Relaxed structures: S3O4

In S3O4, every S atom was replaced by Se or Te. Each began in the structure of S3O4, and the atoms and the lattice relaxed within its symmetry.

S3O4 (Pmmm), unstable to distortion according to a learned potential, relaxed in PBE+D3(BJ):
{"group": "Pmmm", "cell": {"a": 5.564, "b": 5.819, "c": 7.103}, "sites": [["O", "8A", 0.3051, 0.189, 0.2124], ["S", "2n", 0, 0.1555, 0.5], ["S", "2r", 0, 0.5, 0.126], ["S", "2s", 0.5, 0, 0.1627]]}
